Relaxed structures: GeSi11

In GeSi11, every Ge atom was replaced by C or Sn. Each began in the structure of GeSi11, and the atoms and the lattice relaxed within its symmetry.

CSi11 (Pmm2), relaxed in PBE (GPAW):
{"group": "Pmm2", "cell": {"a": 3.734, "b": 11.306, "c": 5.273}, "sites": [["C", "1d", 0.5, 0.5, 0.9869], ["Si", "1a", 0, 0, 0.5047], ["Si", "1b", 0, 0.5, 0.1822], ["Si", "1c", 0.5, 0, 0.7663], ["Si", "2g", 0, 0.1734, 0.266], ["Si", "2g", 0, 0.3502, 0.4957], ["Si", "2h", 0.5, 0.1796, 0.0009], ["Si", "2h", 0.5, 0.362, 0.7673]]}

SnSi11 (Pmm2), relaxed in PBE (GPAW):
{"group": "Pmm2", "cell": {"a": 3.933, "b": 11.828, "c": 5.563}, "sites": [["Si", "1a", 0, 0, 0.4975], ["Si", "1b", 0, 0.5, 0.2909], ["Si", "1c", 0.5, 0, 0.7443], ["Si", "2g", 0, 0.1635, 0.2432], ["Si", "2g", 0, 0.3252, 0.5009], ["Si", "2h", 0.5, 0.1606, 0.9986], ["Si", "2h", 0.5, 0.3186, 0.7407], ["Sn", "1d", 0.5, 0.5, 0.0004]]}

SnSi11 (Pmm2), held on the lattice of GeSi11, relaxed in PBE (GPAW):
{"group": "Pmm2", "cell": {"a": 3.89, "b": 11.679, "c": 5.488}, "sites": [["Si", "1a", 0, 0, 0.4977], ["Si", "1b", 0, 0.5, 0.2915], ["Si", "1c", 0.5, 0, 0.7439], ["Si", "2g", 0, 0.1634, 0.2431], ["Si", "2g", 0, 0.3251, 0.5009], ["Si", "2h", 0.5, 0.1604, 0.9992], ["Si", "2h", 0.5, 0.3184, 0.7405], ["Sn", "1d", 0.5, 0.5, 0.9997]]}
